Relaxed structures: SrCaNI

Biaxial strain was applied to SrCaNI in the (0001) plane. Positive strain is tensile. The atoms and the rest of the lattice relaxed, so that the only stress is the imposed one.

SrCaNI (P-3m1), relaxed in r2SCAN (our DFT code):
{"group": "P-3m1", "cell": {"a": 3.906, "c": 15.032}, "sites": [["Ca", "2d", "1/3", "2/3", 0.4219], ["I", "2d", "1/3", "2/3", 0.738], ["N", "1a", 0, 0, 0], ["N", "1b", 0, 0, 0.5], ["Sr", "2d", "1/3", "2/3", 0.0889]]}

SrCaNI (P-3m1), relaxed in vdW-DF-cx (VASP):
{"group": "P-3m1", "cell": {"a": 3.87, "c": 14.925}, "sites": [["Ca", "2d", "1/3", "2/3", 0.4213], ["I", "2d", "1/3", "2/3", 0.738], ["N", "1a", 0, 0, 0], ["N", "1b", 0, 0, 0.5], ["Sr", "2d", "1/3", "2/3", 0.0897]]}

SrCaNI (P-3m1), relaxed in r2SCAN+SOC (our DFT code):
{"group": "P-3m1", "cell": {"a": 3.906, "c": 15.038}, "sites": [["Ca", "2d", "1/3", "2/3", 0.4219], ["I", "2d", "1/3", "2/3", 0.738], ["N", "1a", 0, 0, 0], ["N", "1b", 0, 0, 0.5], ["Sr", "2d", "1/3", "2/3", 0.0889]]}

SrCaNI (P-3m1), relaxed in AM05 (SIESTA):
{"group": "P-3m1", "cell": {"a": 3.873, "c": 15.038}, "sites": [["Ca", "2d", "1/3", "2/3", 0.4217], ["I", "2d", "1/3", "2/3", 0.7381], ["N", "1a", 0, 0, 0], ["N", "1b", 0, 0, 0.5], ["Sr", "2d", "1/3", "2/3", 0.0891]]}

SrCaNI (P-3m1), -0.5% biaxial strain in the (0001) plane, relaxed in r2SCAN (our DFT code):
{"group": "P-3m1", "cell": {"a": 3.886, "c": 15.07}, "sites": [["Ca", "2d", "1/3", "2/3", 0.4219], ["I", "2d", "1/3", "2/3", 0.738], ["N", "1a", 0, 0, 0], ["N", "1b", 0, 0, 0.5], ["Sr", "2d", "1/3", "2/3", 0.089]]}

SrCaNI (P-3m1), -0.5% biaxial strain in the (0001) plane, relaxed in PBEsol (our DFT code):
{"group": "P-3m1", "cell": {"a": 3.835, "c": 14.936}, "sites": [["Ca", "2d", "1/3", "2/3", 0.4214], ["I", "2d", "1/3", "2/3", 0.738], ["N", "1a", 0, 0, 0], ["N", "1b", 0, 0, 0.5], ["Sr", "2d", "1/3", "2/3", 0.0896]]}

SrCaNI (P-3m1), -0.5% biaxial strain in the (0001) plane, relaxed in vdW-DF-cx (VASP):
{"group": "P-3m1", "cell": {"a": 3.851, "c": 14.965}, "sites": [["Ca", "2d", "1/3", "2/3", 0.4213], ["I", "2d", "1/3", "2/3", 0.738], ["N", "1a", 0, 0, 0], ["N", "1b", 0, 0, 0.5], ["Sr", "2d", "1/3", "2/3", 0.0898]]}

SrCaNI (P-3m1), -0.5% biaxial strain in the (0001) plane, relaxed in r2SCAN+SOC (our DFT code):
{"group": "P-3m1", "cell": {"a": 3.886, "c": 15.076}, "sites": [["Ca", "2d", "1/3", "2/3", 0.4219], ["I", "2d", "1/3", "2/3", 0.738], ["N", "1a", 0, 0, 0], ["N", "1b", 0, 0, 0.5], ["Sr", "2d", "1/3", "2/3", 0.0889]]}

SrCaNI (P-3m1), -0.5% biaxial strain in the (0001) plane, relaxed in AM05 (SIESTA):
{"group": "P-3m1", "cell": {"a": 3.854, "c": 15.074}, "sites": [["Ca", "2d", "1/3", "2/3", 0.4216], ["I", "2d", "1/3", "2/3", 0.7381], ["N", "1a", 0, 0, 0], ["N", "1b", 0, 0, 0.5], ["Sr", "2d", "1/3", "2/3", 0.0892]]}

SrCaNI (P-3m1), -1% biaxial strain in the (0001) plane, relaxed in r2SCAN (our DFT code):
{"group": "P-3m1", "cell": {"a": 3.867, "c": 15.107}, "sites": [["Ca", "2d", "1/3", "2/3", 0.4218], ["I", "2d", "1/3", "2/3", 0.738], ["N", "1a", 0, 0, 0], ["N", "1b", 0, 0, 0.5], ["Sr", "2d", "1/3", "2/3", 0.089]]}

SrCaNI (P-3m1), -1% biaxial strain in the (0001) plane, relaxed in PBEsol (our DFT code):
{"group": "P-3m1", "cell": {"a": 3.816, "c": 14.975}, "sites": [["Ca", "2d", "1/3", "2/3", 0.4213], ["I", "2d", "1/3", "2/3", 0.738], ["N", "1a", 0, 0, 0], ["N", "1b", 0, 0, 0.5], ["Sr", "2d", "1/3", "2/3", 0.0896]]}

SrCaNI (P-3m1), -1% biaxial strain in the (0001) plane, relaxed in vdW-DF-cx (VASP):
{"group": "P-3m1", "cell": {"a": 3.831, "c": 15.005}, "sites": [["Ca", "2d", "1/3", "2/3", 0.4212], ["I", "2d", "1/3", "2/3", 0.738], ["N", "1a", 0, 0, 0], ["N", "1b", 0, 0, 0.5], ["Sr", "2d", "1/3", "2/3", 0.0899]]}

SrCaNI (P-3m1), -1% biaxial strain in the (0001) plane, relaxed in r2SCAN+SOC (our DFT code):
{"group": "P-3m1", "cell": {"a": 3.867, "c": 15.113}, "sites": [["Ca", "2d", "1/3", "2/3", 0.4219], ["I", "2d", "1/3", "2/3", 0.738], ["N", "1a", 0, 0, 0], ["N", "1b", 0, 0, 0.5], ["Sr", "2d", "1/3", "2/3", 0.089]]}

SrCaNI (P-3m1), -1% biaxial strain in the (0001) plane, relaxed in AM05 (SIESTA):
{"group": "P-3m1", "cell": {"a": 3.834, "c": 15.11}, "sites": [["Ca", "2d", "1/3", "2/3", 0.4216], ["I", "2d", "1/3", "2/3", 0.7382], ["N", "1a", 0, 0, 0], ["N", "1b", 0, 0, 0.5], ["Sr", "2d", "1/3", "2/3", 0.0892]]}

SrCaNI (P-3m1), -1.5% biaxial strain in the (0001) plane, relaxed in r2SCAN (our DFT code):
{"group": "P-3m1", "cell": {"a": 3.847, "c": 15.145}, "sites": [["Ca", "2d", "1/3", "2/3", 0.4218], ["I", "2d", "1/3", "2/3", 0.738], ["N", "1a", 0, 0, 0], ["N", "1b", 0, 0, 0.5], ["Sr", "2d", "1/3", "2/3", 0.0891]]}

SrCaNI (P-3m1), -1.5% biaxial strain in the (0001) plane, relaxed in PBEsol (our DFT code):
{"group": "P-3m1", "cell": {"a": 3.796, "c": 15.015}, "sites": [["Ca", "2d", "1/3", "2/3", 0.4213], ["I", "2d", "1/3", "2/3", 0.738], ["N", "1a", 0, 0, 0], ["N", "1b", 0, 0, 0.5], ["Sr", "2d", "1/3", "2/3", 0.0897]]}

SrCaNI (P-3m1), -1.5% biaxial strain in the (0001) plane, relaxed in vdW-DF-cx (VASP):
{"group": "P-3m1", "cell": {"a": 3.812, "c": 15.044}, "sites": [["Ca", "2d", "1/3", "2/3", 0.4212], ["I", "2d", "1/3", "2/3", 0.7379], ["N", "1a", 0, 0, 0], ["N", "1b", 0, 0, 0.5], ["Sr", "2d", "1/3", "2/3", 0.0899]]}

SrCaNI (P-3m1), -1.5% biaxial strain in the (0001) plane, relaxed in r2SCAN+SOC (our DFT code):
{"group": "P-3m1", "cell": {"a": 3.847, "c": 15.15}, "sites": [["Ca", "2d", "1/3", "2/3", 0.4218], ["I", "2d", "1/3", "2/3", 0.738], ["N", "1a", 0, 0, 0], ["N", "1b", 0, 0, 0.5], ["Sr", "2d", "1/3", "2/3", 0.0891]]}

SrCaNI (P-3m1), -1.5% biaxial strain in the (0001) plane, relaxed in AM05 (SIESTA):
{"group": "P-3m1", "cell": {"a": 3.815, "c": 15.146}, "sites": [["Ca", "2d", "1/3", "2/3", 0.4215], ["I", "2d", "1/3", "2/3", 0.7382], ["N", "1a", 0, 0, 0], ["N", "1b", 0, 0, 0.5], ["Sr", "2d", "1/3", "2/3", 0.0893]]}

SrCaNI (P-3m1), -1.5% biaxial strain in the (0001) plane, other dimensions held, relaxed in r2SCAN (our DFT code):
{"group": "P-3m1", "cell": {"a": 3.847, "c": 15.032}, "sites": [["Ca", "2d", "1/3", "2/3", 0.4216], ["I", "2d", "1/3", "2/3", 0.7379], ["N", "1a", 0, 0, 0], ["N", "1b", 0, 0, 0.5], ["Sr", "2d", "1/3", "2/3", 0.0894]]}

SrCaNI (P-3m1), -1.5% biaxial strain in the (0001) plane, other dimensions held, relaxed in PBEsol (our DFT code):
{"group": "P-3m1", "cell": {"a": 3.796, "c": 14.896}, "sites": [["Ca", "2d", "1/3", "2/3", 0.4211], ["I", "2d", "1/3", "2/3", 0.7379], ["N", "1a", 0, 0, 0], ["N", "1b", 0, 0, 0.5], ["Sr", "2d", "1/3", "2/3", 0.09]]}

SrCaNI (P-3m1), -1.5% biaxial strain in the (0001) plane, other dimensions held, relaxed in vdW-DF-cx (VASP):
{"group": "P-3m1", "cell": {"a": 3.812, "c": 14.926}, "sites": [["Ca", "2d", "1/3", "2/3", 0.421], ["I", "2d", "1/3", "2/3", 0.7378], ["N", "1a", 0, 0, 0], ["N", "1b", 0, 0, 0.5], ["Sr", "2d", "1/3", "2/3", 0.0902]]}

SrCaNI (P-3m1), -1.5% biaxial strain in the (0001) plane, other dimensions held, relaxed in r2SCAN+SOC (our DFT code):
{"group": "P-3m1", "cell": {"a": 3.847, "c": 15.038}, "sites": [["Ca", "2d", "1/3", "2/3", 0.4216], ["I", "2d", "1/3", "2/3", 0.7379], ["N", "1a", 0, 0, 0], ["N", "1b", 0, 0, 0.5], ["Sr", "2d", "1/3", "2/3", 0.0893]]}

SrCaNI (P-3m1), -1.5% biaxial strain in the (0001) plane, other dimensions held, relaxed in AM05 (SIESTA):
{"group": "P-3m1", "cell": {"a": 3.815, "c": 15.038}, "sites": [["Ca", "2d", "1/3", "2/3", 0.4214], ["I", "2d", "1/3", "2/3", 0.738], ["N", "1a", 0, 0, 0], ["N", "1b", 0, 0, 0.5], ["Sr", "2d", "1/3", "2/3", 0.0896]]}
